Computed properties of Li2PdPt2SN8 (C2/m)

This crystal was derived from Li2Pd3TeO8 (R-3m; itself made from Li2Ni3TeO8 by substitution) by replacing Te by S, then replacing O by N, then replacing 66.7% of the Pd by Pt in an ordered pattern.

Method
PBE: plane-wave DFT, gave the structure
PET-MAD-S 1.6: machine-learned potential, relaxed for itself
r2SCAN: meta-GGA DFT, relaxed for itself

Computing times, on virtual CPUs of a shared Intel Xeon (Granite Rapids) server
Method | k-points | One run
PBE | 7×7×7 | 3.3 min on 1 CPU
r2SCAN | 7×7×7 | 5 min on 1 CPU
PET-MAD-S 1.6 | n/a | 1 s on 1 CPU
One run is the wall time to compute the 14-atom cell from scratch, at fixed geometry with those k-points, plus any analysis of its bands, orbitals and charges, which differs between methods.

The density of states is a broadened average over interpolated bands, and can be 20% or more from the value at the Fermi level itself. The formation energy's elemental references include the S8 molecule.

Structure
The crystal is monoclinic, C2/m (No. 12), with a = 10.054 Å, b = 6.137 Å, c = 5.934 Å, β = 122.5°. Its sites are Li 4i (0.8751, 0, 0.114); N 4i (0.2598, 0, 0.729), 8j (0.0088, 0.297, 0.291), 4i (0.2880, 0, 0.305); Pd 2b (0, 1/2, 0); Pt 4f (1/4, 1/4, 1/2); S 2d (0, 1/2, 1/2).

Properties
Formation energy (eV/atom): PBE gives 0.745, PET-MAD-S 1.6 gives 0.711, r2SCAN gives 0.700
Volume per atom (Å³): PBE gives 11.02, PET-MAD-S 1.6 gives 10.70, r2SCAN gives 10.73
Bulk modulus (GPa): PET-MAD-S 1.6 gives 135
Density of states within 0.4 eV of E_F (states/eV per atom): PBE gives 0.57, r2SCAN gives 0.53

It has no band gap in PBE, and the states at the Fermi level are mainly N p.

Stability
At 0 K, PET-MAD-S 1.6 finds no imaginary vibration at the zone centre. In PBE it is unstable against its elements.